Relaxed structures: WNi3In2

In WNi3In2, every Ni atom was replaced by Co, Ru, Pd or Pt. Each began in the structure of WNi3In2, and the atoms and the lattice relaxed within its symmetry.

WNi3In2 (P4/mmm), relaxed in r2SCAN (our DFT code):
{"group": "P4/mmm", "cell": {"a": 2.887, "c": 10.325}, "sites": [["In", "2g", 0, 0, 0.3299], ["Ni", "1d", 0.5, 0.5, 0.5], ["Ni", "2h", 0.5, 0.5, 0.1574], ["W", "1a", 0, 0, 0]]}

WNi3In2 (P4/mmm), relaxed in PBEsol (our DFT code):
{"group": "P4/mmm", "cell": {"a": 2.866, "c": 10.349}, "sites": [["In", "2g", 0, 0, 0.3302], ["Ni", "1d", 0.5, 0.5, 0.5], ["Ni", "2h", 0.5, 0.5, 0.1576], ["W", "1a", 0, 0, 0]]}

WNi3In2 (P4/mmm), relaxed in AM05 (VASP):
{"group": "P4/mmm", "cell": {"a": 2.859, "c": 10.333}, "sites": [["In", "2g", 0, 0, 0.3299], ["Ni", "1d", 0.5, 0.5, 0.5], ["Ni", "2h", 0.5, 0.5, 0.1572], ["W", "1a", 0, 0, 0]]}

WNi3In2 (P4/mmm), relaxed in SCAN+rVV10 (VASP):
{"group": "P4/mmm", "cell": {"a": 2.866, "c": 10.286}, "sites": [["In", "2g", 0, 0, 0.3301], ["Ni", "1d", 0.5, 0.5, 0.5], ["Ni", "2h", 0.5, 0.5, 0.1579], ["W", "1a", 0, 0, 0]]}

WNi3In2 (P4/mmm), relaxed in HSEsol (our DFT code):
{"group": "P4/mmm", "cell": {"a": 2.883, "c": 10.028}, "sites": [["In", "2g", 0, 0, 0.3297], ["Ni", "1d", 0.5, 0.5, 0.5], ["Ni", "2h", 0.5, 0.5, 0.1589], ["W", "1a", 0, 0, 0]]}

WNi3In2 (P4/mmm), relaxed in HSE06 (our DFT code):
{"group": "P4/mmm", "cell": {"a": 2.909, "c": 10.145}, "sites": [["In", "2g", 0, 0, 0.3293], ["Ni", "1d", 0.5, 0.5, 0.5], ["Ni", "2h", 0.5, 0.5, 0.1577], ["W", "1a", 0, 0, 0]]}

WCo3In2 (P4/mmm), relaxed in PBEsol (our DFT code):
{"group": "P4/mmm", "cell": {"a": 2.836, "c": 10.378}, "sites": [["Co", "1d", 0.5, 0.5, 0.5], ["Co", "2h", 0.5, 0.5, 0.1545], ["In", "2g", 0, 0, 0.3315], ["W", "1a", 0, 0, 0]]}

WCo3In2 (P4/mmm), relaxed in AM05 (VASP):
{"group": "P4/mmm", "cell": {"a": 2.833, "c": 10.328}, "sites": [["Co", "1d", 0.5, 0.5, 0.5], ["Co", "2h", 0.5, 0.5, 0.1536], ["In", "2g", 0, 0, 0.331], ["W", "1a", 0, 0, 0]]}

WCo3In2 (P4/mmm), relaxed in SCAN+rVV10 (VASP):
{"group": "P4/mmm", "cell": {"a": 2.828, "c": 10.371}, "sites": [["Co", "1d", 0.5, 0.5, 0.5], ["Co", "2h", 0.5, 0.5, 0.1535], ["In", "2g", 0, 0, 0.3311], ["W", "1a", 0, 0, 0]]}

WCo3In2 (P4/mmm), relaxed in HSE06 (our DFT code):
{"group": "P4/mmm", "cell": {"a": 2.831, "c": 10.418}, "sites": [["Co", "1d", 0.5, 0.5, 0.5], ["Co", "2h", 0.5, 0.5, 0.1557], ["In", "2g", 0, 0, 0.3332], ["W", "1a", 0, 0, 0]]}

WRu3In2 (P4/mmm), relaxed in PBEsol (our DFT code):
{"group": "P4/mmm", "cell": {"a": 3.124, "c": 9.629}, "sites": [["In", "2g", 0, 0, 0.3347], ["Ru", "1d", 0.5, 0.5, 0.5], ["Ru", "2h", 0.5, 0.5, 0.1528], ["W", "1a", 0, 0, 0]]}

WRu3In2 (P4/mmm), relaxed in AM05 (VASP):
{"group": "P4/mmm", "cell": {"a": 3.112, "c": 9.629}, "sites": [["In", "2g", 0, 0, 0.3342], ["Ru", "1d", 0.5, 0.5, 0.5], ["Ru", "2h", 0.5, 0.5, 0.152], ["W", "1a", 0, 0, 0]]}

WRu3In2 (P4/mmm), relaxed in SCAN+rVV10 (VASP):
{"group": "P4/mmm", "cell": {"a": 3.132, "c": 9.581}, "sites": [["In", "2g", 0, 0, 0.3353], ["Ru", "1d", 0.5, 0.5, 0.5], ["Ru", "2h", 0.5, 0.5, 0.1519], ["W", "1a", 0, 0, 0]]}

WRu3In2 (P4/mmm), relaxed in HSE06 (our DFT code):
{"group": "P4/mmm", "cell": {"a": 3.142, "c": 9.588}, "sites": [["In", "2g", 0, 0, 0.3366], ["Ru", "1d", 0.5, 0.5, 0.5], ["Ru", "2h", 0.5, 0.5, 0.15], ["W", "1a", 0, 0, 0]]}

WPd3In2 (P4/mmm), unstable to distortion according to a learned potential, relaxed in PBEsol (our DFT code):
{"group": "P4/mmm", "cell": {"a": 2.914, "c": 11.499}, "sites": [["In", "2g", 0, 0, 0.3311], ["Pd", "1d", 0.5, 0.5, 0.5], ["Pd", "2h", 0.5, 0.5, 0.1583], ["W", "1a", 0, 0, 0]]}

WPd3In2 (P4/mmm), unstable to distortion according to a learned potential, relaxed in AM05 (VASP):
{"group": "P4/mmm", "cell": {"a": 2.906, "c": 11.493}, "sites": [["In", "2g", 0, 0, 0.3307], ["Pd", "1d", 0.5, 0.5, 0.5], ["Pd", "2h", 0.5, 0.5, 0.1574], ["W", "1a", 0, 0, 0]]}

WPd3In2 (P4/mmm), unstable to distortion according to a learned potential, relaxed in SCAN+rVV10 (VASP):
{"group": "P4/mmm", "cell": {"a": 2.907, "c": 11.538}, "sites": [["In", "2g", 0, 0, 0.3312], ["Pd", "1d", 0.5, 0.5, 0.5], ["Pd", "2h", 0.5, 0.5, 0.1581], ["W", "1a", 0, 0, 0]]}

WPd3In2 (P4/mmm), unstable to distortion according to a learned potential, relaxed in HSE06 (our DFT code):
{"group": "P4/mmm", "cell": {"a": 2.95, "c": 11.37}, "sites": [["In", "2g", 0, 0, 0.33], ["Pd", "1d", 0.5, 0.5, 0.5], ["Pd", "2h", 0.5, 0.5, 0.16], ["W", "1a", 0, 0, 0]]}

WPt3In2 (P4/mmm), relaxed in PBEsol (our DFT code):
{"group": "P4/mmm", "cell": {"a": 2.894, "c": 11.863}, "sites": [["In", "2g", 0, 0, 0.3299], ["Pt", "1d", 0.5, 0.5, 0.5], ["Pt", "2h", 0.5, 0.5, 0.1543], ["W", "1a", 0, 0, 0]]}

WPt3In2 (P4/mmm), relaxed in AM05 (VASP):
{"group": "P4/mmm", "cell": {"a": 2.884, "c": 11.849}, "sites": [["In", "2g", 0, 0, 0.3296], ["Pt", "1d", 0.5, 0.5, 0.5], ["Pt", "2h", 0.5, 0.5, 0.1536], ["W", "1a", 0, 0, 0]]}

WPt3In2 (P4/mmm), relaxed in SCAN+rVV10 (VASP):
{"group": "P4/mmm", "cell": {"a": 2.865, "c": 11.879}, "sites": [["In", "2g", 0, 0, 0.3297], ["Pt", "1d", 0.5, 0.5, 0.5], ["Pt", "2h", 0.5, 0.5, 0.1545], ["W", "1a", 0, 0, 0]]}

WPt3In2 (P4/mmm), relaxed in HSEsol (our DFT code):
{"group": "P4/mmm", "cell": {"a": 2.873, "c": 11.819}, "sites": [["In", "2g", 0, 0, 0.3299], ["Pt", "1d", 0.5, 0.5, 0.5], ["Pt", "2h", 0.5, 0.5, 0.1559], ["W", "1a", 0, 0, 0]]}

WPt3In2 (P4/mmm), relaxed in HSE06 (our DFT code):
{"group": "P4/mmm", "cell": {"a": 2.899, "c": 11.895}, "sites": [["In", "2g", 0, 0, 0.3296], ["Pt", "1d", 0.5, 0.5, 0.5], ["Pt", "2h", 0.5, 0.5, 0.1553], ["W", "1a", 0, 0, 0]]}

WPt3In2 (P4/mmm), held on the lattice of WNi3In2, relaxed in r2SCAN (our DFT code):
{"group": "P4/mmm", "cell": {"a": 2.888, "c": 10.326}, "sites": [["In", "2g", 0, 0, 0.3323], ["Pt", "1d", 0.5, 0.5, 0.5], ["Pt", "2h", 0.5, 0.5, 0.1635], ["W", "1a", 0, 0, 0]]}

WPt3In2 (P4/mmm), held on the lattice of WNi3In2, relaxed in PBEsol (our DFT code):
{"group": "P4/mmm", "cell": {"a": 2.866, "c": 10.352}, "sites": [["In", "2g", 0, 0, 0.3323], ["Pt", "1d", 0.5, 0.5, 0.5], ["Pt", "2h", 0.5, 0.5, 0.163], ["W", "1a", 0, 0, 0]]}

WPt3In2 (P4/mmm), held on the lattice of WNi3In2, relaxed in AM05 (VASP):
{"group": "P4/mmm", "cell": {"a": 2.859, "c": 10.332}, "sites": [["In", "2g", 0, 0, 0.332], ["Pt", "1d", 0.5, 0.5, 0.5], ["Pt", "2h", 0.5, 0.5, 0.1624], ["W", "1a", 0, 0, 0]]}

WPt3In2 (P4/mmm), held on the lattice of WNi3In2, relaxed in SCAN+rVV10 (VASP):
{"group": "P4/mmm", "cell": {"a": 2.867, "c": 10.277}, "sites": [["In", "2g", 0, 0, 0.3321], ["Pt", "1d", 0.5, 0.5, 0.5], ["Pt", "2h", 0.5, 0.5, 0.1626], ["W", "1a", 0, 0, 0]]}

WPt3In2 (P4/mmm), held on the lattice of WNi3In2, relaxed in HSE06 (our DFT code):
{"group": "P4/mmm", "cell": {"a": 2.91, "c": 10.141}, "sites": [["In", "2g", 0, 0, 0.3328], ["Pt", "1d", 0.5, 0.5, 0.5], ["Pt", "2h", 0.5, 0.5, 0.1644], ["W", "1a", 0, 0, 0]]}
